Relaxed structures: ZrPd2Sb

In ZrPd2Sb, one Sb atom in 8 was replaced by Ga, Ge or As. All runs used one cell of 32 atoms, in which the atoms and the lattice relaxed.

ZrPd2Sb (P63/mmc), relaxed in vdW-DF3-opt2 (Quantum ESPRESSO):
{"group": "P6_3/mmc", "cell": {"a": 4.461, "c": 8.662}, "sites": [["Pd", "4f", "1/3", "2/3", 0.5942], ["Sb", "2a", 0, 0, 0], ["Zr", "2c", "1/3", "2/3", 0.25]]}

Ga substituting for Sb in ZrPd2Sb (P63/mmc), 1 in 8, relaxed in r2SCAN (our DFT code):
{"group": "P-3m1", "cell": {"a": 8.865, "c": 8.696}, "sites": [["Ga", "1a", 0, 0, 0], ["Pd", "2d", "1/3", "2/3", 0.0921], ["Pd", "2d", "1/3", "2/3", 0.4049], ["Pd", "6i", 0.1597, 0.3195, 0.9126], ["Pd", "6i", 0.1666, 0.3332, 0.599], ["Sb", "1b", 0, 0, 0.5], ["Sb", "3e", 0, 0.5, 0], ["Sb", "3f", 0, 0.5, 0.5], ["Zr", "2d", "1/3", "2/3", 0.7504], ["Zr", "6i", 0.1664, 0.3329, 0.2492]]}

Ga substituting for Sb in ZrPd2Sb (P63/mmc), 1 in 8, relaxed in PBEsol (our DFT code):
{"group": "P-3m1", "cell": {"a": 8.826, "c": 8.568}, "sites": [["Ga", "1a", 0, 0, 0], ["Pd", "2d", "1/3", "2/3", 0.092], ["Pd", "2d", "1/3", "2/3", 0.4066], ["Pd", "6i", 0.1603, 0.3205, 0.9128], ["Pd", "6i", 0.1667, 0.3333, 0.5967], ["Sb", "1b", 0, 0, 0.5], ["Sb", "3e", 0, 0.5, 0], ["Sb", "3f", 0, 0.5, 0.5], ["Zr", "2d", "1/3", "2/3", 0.7514], ["Zr", "6i", 0.1664, 0.3329, 0.2493]]}

Ga substituting for Sb in ZrPd2Sb (P63/mmc), 1 in 8, relaxed in vdW-DF3-opt2 (Quantum ESPRESSO):
{"group": "P-3m1", "cell": {"a": 8.886, "c": 8.64}, "sites": [["Ga", "1a", 0, 0, 0], ["Pd", "2d", "1/3", "2/3", 0.5948], ["Pd", "2d", "1/3", "2/3", 0.9073], ["Pd", "6i", 0.1596, 0.3193, 0.0877], ["Pd", "6i", 0.1667, 0.3335, 0.4014], ["Sb", "1b", 0, 0, 0.5], ["Sb", "3e", 0, 0.5, 0], ["Sb", "3f", 0, 0.5, 0.5], ["Zr", "2d", "1/3", "2/3", 0.2485], ["Zr", "6i", 0.1664, 0.3328, 0.7505]]}

Ga substituting for Sb in ZrPd2Sb (P63/mmc), 1 in 8, relaxed in HSE06 (our DFT code):
{"group": "P-3m1", "cell": {"a": 8.845, "c": 8.65}, "sites": [["Ga", "1a", 0, 0, 0], ["Pd", "2d", "1/3", "2/3", 0.5956], ["Pd", "2d", "1/3", "2/3", 0.9102], ["Pd", "6i", 0.1605, 0.321, 0.087], ["Pd", "6i", 0.1666, 0.3333, 0.4027], ["Sb", "1b", 0, 0, 0.5], ["Sb", "3e", 0, 0.5, 0], ["Sb", "3f", 0, 0.5, 0.5], ["Zr", "2d", "1/3", "2/3", 0.251], ["Zr", "6i", 0.1664, 0.3327, 0.7504]]}

Ge substituting for Sb in ZrPd2Sb (P63/mmc), 1 in 8, relaxed in r2SCAN (our DFT code):
{"group": "P-3m1", "cell": {"a": 8.855, "c": 8.719}, "sites": [["Ge", "1a", 0, 0, 0], ["Pd", "2d", "1/3", "2/3", 0.5955], ["Pd", "2d", "1/3", "2/3", 0.9084], ["Pd", "6i", 0.1592, 0.3184, 0.0889], ["Pd", "6i", 0.1666, 0.3332, 0.4009], ["Sb", "1b", 0, 0, 0.5], ["Sb", "3e", 0, 0.5, 0], ["Sb", "3f", 0, 0.5, 0.5], ["Zr", "2d", "1/3", "2/3", 0.2501], ["Zr", "6i", 0.1667, 0.3335, 0.7501]]}

Ge substituting for Sb in ZrPd2Sb (P63/mmc), 1 in 8, relaxed in PBEsol (our DFT code):
{"group": "P-3m1", "cell": {"a": 8.819, "c": 8.585}, "sites": [["Ge", "1a", 0, 0, 0], ["Pd", "2d", "1/3", "2/3", 0.5938], ["Pd", "2d", "1/3", "2/3", 0.9086], ["Pd", "6i", 0.1597, 0.3194, 0.0884], ["Pd", "6i", 0.1666, 0.3333, 0.4033], ["Sb", "1b", 0, 0, 0.5], ["Sb", "3e", 0, 0.5, 0], ["Sb", "3f", 0, 0.5, 0.5], ["Zr", "2d", "1/3", "2/3", 0.2492], ["Zr", "6i", 0.1668, 0.3335, 0.7501]]}

Ge substituting for Sb in ZrPd2Sb (P63/mmc), 1 in 8, relaxed in vdW-DF3-opt2 (Quantum ESPRESSO):
{"group": "P-3m1", "cell": {"a": 8.878, "c": 8.659}, "sites": [["Ge", "1a", 0, 0, 0], ["Pd", "2d", "1/3", "2/3", 0.092], ["Pd", "2d", "1/3", "2/3", 0.4045], ["Pd", "6i", 0.1592, 0.3184, 0.911], ["Pd", "6i", 0.1667, 0.3334, 0.5986], ["Sb", "1b", 0, 0, 0.5], ["Sb", "3e", 0, 0.5, 0], ["Sb", "3f", 0, 0.5, 0.5], ["Zr", "2d", "1/3", "2/3", 0.7506], ["Zr", "6i", 0.1667, 0.3334, 0.2501]]}

Ge substituting for Sb in ZrPd2Sb (P63/mmc), 1 in 8, relaxed in HSE06 (our DFT code):
{"group": "P-3m1", "cell": {"a": 8.836, "c": 8.669}, "sites": [["Ge", "1a", 0, 0, 0], ["Pd", "2d", "1/3", "2/3", 0.5972], ["Pd", "2d", "1/3", "2/3", 0.9119], ["Pd", "6i", 0.1595, 0.319, 0.088], ["Pd", "6i", 0.1665, 0.3329, 0.4021], ["Sb", "1b", 0, 0, 0.5], ["Sb", "3e", 0, 0.5, 0], ["Sb", "3f", 0, 0.5, 0.5], ["Zr", "2d", "1/3", "2/3", 0.2526], ["Zr", "6i", 0.1667, 0.3334, 0.7496]]}

As substituting for Sb in ZrPd2Sb (P63/mmc), 1 in 8, relaxed in r2SCAN (our DFT code):
{"group": "P-3m1", "cell": {"a": 8.857, "c": 8.725}, "sites": [["As", "1a", 0, 0, 0], ["Pd", "2d", "1/3", "2/3", 0.0976], ["Pd", "2d", "1/3", "2/3", 0.408], ["Pd", "6i", 0.1619, 0.3238, 0.9083], ["Pd", "6i", 0.1671, 0.3342, 0.5968], ["Sb", "1b", 0, 0, 0.5], ["Sb", "3e", 0, 0.5, 0], ["Sb", "3f", 0, 0.5, 0.5], ["Zr", "2d", "1/3", "2/3", 0.7542], ["Zr", "6i", 0.1656, 0.3312, 0.2489]]}

As substituting for Sb in ZrPd2Sb (P63/mmc), 1 in 8, relaxed in PBEsol (our DFT code):
{"group": "P-3m1", "cell": {"a": 8.819, "c": 8.592}, "sites": [["As", "1a", 0, 0, 0], ["Pd", "2d", "1/3", "2/3", 0.096], ["Pd", "2d", "1/3", "2/3", 0.4093], ["Pd", "6i", 0.1617, 0.3234, 0.9097], ["Pd", "6i", 0.167, 0.334, 0.5955], ["Sb", "1b", 0, 0, 0.5], ["Sb", "3e", 0, 0.5, 0], ["Sb", "3f", 0, 0.5, 0.5], ["Zr", "2d", "1/3", "2/3", 0.7539], ["Zr", "6i", 0.1658, 0.3316, 0.2493]]}

As substituting for Sb in ZrPd2Sb (P63/mmc), 1 in 8, relaxed in vdW-DF3-opt2 (Quantum ESPRESSO):
{"group": "P-3m1", "cell": {"a": 8.882, "c": 8.665}, "sites": [["As", "1a", 0, 0, 0], ["Pd", "2d", "1/3", "2/3", 0.5919], ["Pd", "2d", "1/3", "2/3", 0.9028], ["Pd", "6i", 0.162, 0.3239, 0.0916], ["Pd", "6i", 0.1671, 0.3341, 0.4033], ["Sb", "1b", 0, 0, 0.5], ["Sb", "3e", 0, 0.5, 0], ["Sb", "3f", 0, 0.5, 0.5], ["Zr", "2d", "1/3", "2/3", 0.246], ["Zr", "6i", 0.1658, 0.3315, 0.7508]]}

As substituting for Sb in ZrPd2Sb (P63/mmc), 1 in 8, relaxed in HSE06 (our DFT code):
{"group": "P-3m1", "cell": {"a": 8.834, "c": 8.677}, "sites": [["As", "1a", 0, 0, 0], ["Pd", "2d", "1/3", "2/3", 0.0961], ["Pd", "2d", "1/3", "2/3", 0.4085], ["Pd", "6i", 0.1622, 0.3244, 0.9089], ["Pd", "6i", 0.1671, 0.3343, 0.5952], ["Sb", "1b", 0, 0, 0.5], ["Sb", "3e", 0, 0.5, 0], ["Sb", "3f", 0, 0.5, 0.5], ["Zr", "2d", "1/3", "2/3", 0.7539], ["Zr", "6i", 0.1652, 0.3305, 0.2486]]}
